Relaxed structures: Hf4FeZn

In Hf4FeZn, a fraction x of the Fe atoms was replaced by Co. Every composition used one cell of 12 atoms with 2 of these sites, and the atoms and the lattice relaxed.

Hf4FeZn (P4/mmm), relaxed in r2SCAN (our DFT code) (doubtful: a missing or small moment may come from starting with too little spin, or none):
{"group": "P4/mmm", "cell": {"a": 3.174, "c": 10.981}, "sites": [["Fe", "1a", 0, 0, 0], ["Hf", "2g", 0, 0, 0.3332], ["Hf", "2h", 0.5, 0.5, 0.1421], ["Zn", "1d", 0.5, 0.5, 0.5]]}

Hf4FeZn (P4/mmm), relaxed in GAM (VASP) (doubtful: a missing or small moment may come from starting with too little spin, or none):
{"group": "P4/mmm", "cell": {"a": 3.202, "c": 11.055}, "sites": [["Fe", "1a", 0, 0, 0], ["Hf", "2g", 0, 0, 0.3319], ["Hf", "2h", 0.5, 0.5, 0.1419], ["Zn", "1d", 0.5, 0.5, 0.5]]}

Hf4FeZn (P4/mmm), relaxed in r2SCAN+rVV10 (our DFT code) (doubtful: a missing or small moment may come from starting with too little spin, or none):
{"group": "P4/mmm", "cell": {"a": 3.164, "c": 10.927}, "sites": [["Fe", "1a", 0, 0, 0], ["Hf", "2g", 0, 0, 0.3336], ["Hf", "2h", 0.5, 0.5, 0.1424], ["Zn", "1d", 0.5, 0.5, 0.5]]}

Hf8FeCoZn2 (I4/mmm), spin-polarized, relaxed in GAM (VASP):
{"group": "I4/mmm", "cell": {"a": 4.559, "c": 21.991}, "sites": [["Co", "2a", 0, 0, 0], ["Fe", "2b", 0, 0, 0.5], ["Hf", "4e", 0, 0, 0.1668], ["Hf", "4e", 0, 0, 0.3337], ["Hf", "8g", 0, 0.5, 0.0719], ["Zn", "4d", 0, 0.5, 0.25]]}

Hf8FeCoZn2 (I4/mmm), spin-polarized, relaxed in r2SCAN+rVV10 (our DFT code):
{"group": "I4/mmm", "cell": {"a": 4.505, "c": 21.733}, "sites": [["Co", "2a", 0, 0, 0], ["Fe", "2b", 0, 0, 0.5], ["Hf", "4e", 0, 0, 0.1676], ["Hf", "4e", 0, 0, 0.3329], ["Hf", "8g", 0, 0.5, 0.0718], ["Zn", "4d", 0, 0.5, 0.25]]}

Hf8FeCoZn2 (I4/mmm), spin-polarized, relaxed in HSE06 (our DFT code):
{"group": "I4/mmm", "cell": {"a": 4.56, "c": 22.071}, "sites": [["Co", "2a", 0, 0, 0], ["Fe", "2b", 0, 0, 0.5], ["Hf", "4e", 0, 0, 0.1671], ["Hf", "4e", 0, 0, 0.3328], ["Hf", "8g", 0, 0.5, 0.0725], ["Zn", "4d", 0, 0.5, 0.25]]}

Hf4CoZn (P4/mmm), spin-polarized, relaxed in r2SCAN (our DFT code):
{"group": "P4/mmm", "cell": {"a": 3.187, "c": 11.017}, "sites": [["Co", "1a", 0, 0, 0], ["Hf", "2g", 0, 0, 0.3352], ["Hf", "2h", 0.5, 0.5, 0.146], ["Zn", "1d", 0.5, 0.5, 0.5]]}

Hf4CoZn (P4/mmm), spin-polarized, relaxed in PBEsol (our DFT code):
{"group": "P4/mmm", "cell": {"a": 3.158, "c": 10.83}, "sites": [["Co", "1a", 0, 0, 0], ["Hf", "2g", 0, 0, 0.3334], ["Hf", "2h", 0.5, 0.5, 0.1434], ["Zn", "1d", 0.5, 0.5, 0.5]]}

Hf4CoZn (P4/mmm), spin-polarized, relaxed in GAM (VASP):
{"group": "P4/mmm", "cell": {"a": 3.212, "c": 11.088}, "sites": [["Co", "1a", 0, 0, 0], ["Hf", "2g", 0, 0, 0.3331], ["Hf", "2h", 0.5, 0.5, 0.1454], ["Zn", "1d", 0.5, 0.5, 0.5]]}

Hf4CoZn (P4/mmm), spin-polarized, relaxed in r2SCAN+rVV10 (our DFT code):
{"group": "P4/mmm", "cell": {"a": 3.176, "c": 10.963}, "sites": [["Co", "1a", 0, 0, 0], ["Hf", "2g", 0, 0, 0.3355], ["Hf", "2h", 0.5, 0.5, 0.146], ["Zn", "1d", 0.5, 0.5, 0.5]]}

Hf4CoZn (P4/mmm), spin-polarized, relaxed in HSE06 (our DFT code):
{"group": "P4/mmm", "cell": {"a": 3.212, "c": 11.176}, "sites": [["Co", "1a", 0, 0, 0], ["Hf", "2g", 0, 0, 0.335], ["Hf", "2h", 0.5, 0.5, 0.1479], ["Zn", "1d", 0.5, 0.5, 0.5]]}
